Relaxed structures: Hf2VSe6

In a sheet of Hf2VSe6, every Hf atom was replaced by Zr or Sn. Each began in the structure of Hf2VSe6, and the atoms and the in-plane lattice relaxed within its symmetry.

A sheet of Hf2VSe6, spin-polarized, relaxed in PBE (GPAW):
9
Lattice="9.6596 0.0006 0 -0.6899 3.5844 0 0 0 16.2177" pbc="T T F"
Se 4.138 0.797 6.494
Se 6.988 3.204 6.514
Se 0.576 1.969 6.577
V 0 0 8.109
Hf 6.273 1.207 8.112
Hf 2.696 2.378 8.105
Se 8.394 1.615 9.64
Se 1.981 0.381 9.703
Se 4.831 2.788 9.724

A sheet of Zr2VSe6, spin-polarized, relaxed in PBE (GPAW):
9
Lattice="9.6694 -0.0064 0 -0.6932 3.6015 0 0 0 16.2555" pbc="T T F"
Se 4.153 0.799 6.496
Se 7.005 3.216 6.538
Se 0.552 1.974 6.59
V 0 0 8.128
Zr 2.692 2.386 8.105
Zr 6.284 1.209 8.15
Se 1.972 0.379 9.717
Se 8.425 1.621 9.666
Se 4.823 2.796 9.759

A sheet of Sn2VSe6, spin-polarized, relaxed in PBE (GPAW):
9
Lattice="10.1778 0.0924 0 -0.6928 3.5996 0 0 0 16.2307" pbc="T T F"
Se 4.436 0.854 6.469
Se 0.622 1.986 6.605
Se 7.514 3.313 6.612
Sn 2.91 2.426 8.035
V 0 0 8.115
Sn 6.575 1.266 8.195
Se 1.971 0.379 9.619
Se 8.863 1.706 9.625
Se 5.049 2.838 9.762
